Computed properties of Sn3GeSSe7 (Pm)

The starting structure is that of SnSe2 (P-3m1), with 1/8 of the Se replaced by S and 1/4 of the Sn replaced by Ge in one ordered arrangement.

We optimised the atoms and lattice with plane-wave PBE+D3(BJ) in VASP, keeping the symmetry. We then ran the hybrid PBE0@PBE (GPAW) on the result. For comparison we relaxed it with the machine-learned potential SevenNet-0+D3(BJ).

Computing times, on virtual CPUs of a shared server
Method | k-points | One run
PBE+D3(BJ) (VASP) | 3×7×3 | not given
MS2 (VASP) | 3×7×3 | not given
PBE0@PBE (GPAW) | 2×4×2 | 2.7 min on 4 CPUs
SevenNet-0+D3(BJ) | n/a | under 1 s on 1 CPU
One run is the wall time to compute the 12-atom cell from scratch, at fixed geometry with those k-points, plus any analysis of its bands, orbitals and charges, which differs between methods.

The PBE0@PBE k-mesh misses a band edge, which was reached by a step of 0.10 eV along the PBE+D3(BJ) bands. The formation energy's elemental references include the S8 molecule.

Property | Method and value
Band gap (eV) | PBE+D3(BJ) gives 0.10, PBE0@PBE gives 1.29
Formation energy (eV/atom) | PBE+D3(BJ) gives −0.322, SevenNet-0+D3(BJ) gives −0.389
Volume per atom (Å³) | PBE+D3(BJ) gives 24.41, SevenNet-0+D3(BJ) gives 24.45
Bulk modulus (GPa) | SevenNet-0+D3(BJ) gives 25

At 0 K, SevenNet-0+D3(BJ) finds no imaginary vibration in a supercell of 24 atoms.

data_Sn3GeSSe7
_symmetry_space_group_name_H-M 'Pm'
_symmetry_Int_Tables_number 6
_cell_length_a 8.778
_cell_length_b 3.768
_cell_length_c 8.89
_cell_angle_alpha 90
_cell_angle_beta 94.94
_cell_angle_gamma 90
loop_
_atom_site_label
_atom_site_fract_x
_atom_site_fract_y
_atom_site_fract_z
S1 0.545 0 0.2293
Ge1 0.5011 0 0.4963
Se1 0.7036 0.5 0.557
Se2 0.0206 0 0.694
Se3 0.9751 0 0.3049
Se4 0.2981 0.5 0.4379
Se5 0.2219 0.5 0.0391
Se6 0.4637 0 0.7824
Se7 0.7756 0.5 0.9607
Sn1 0.0001 0 0.001
Sn2 0.2439 0.5 0.7348
Sn3 0.7514 0.5 0.2625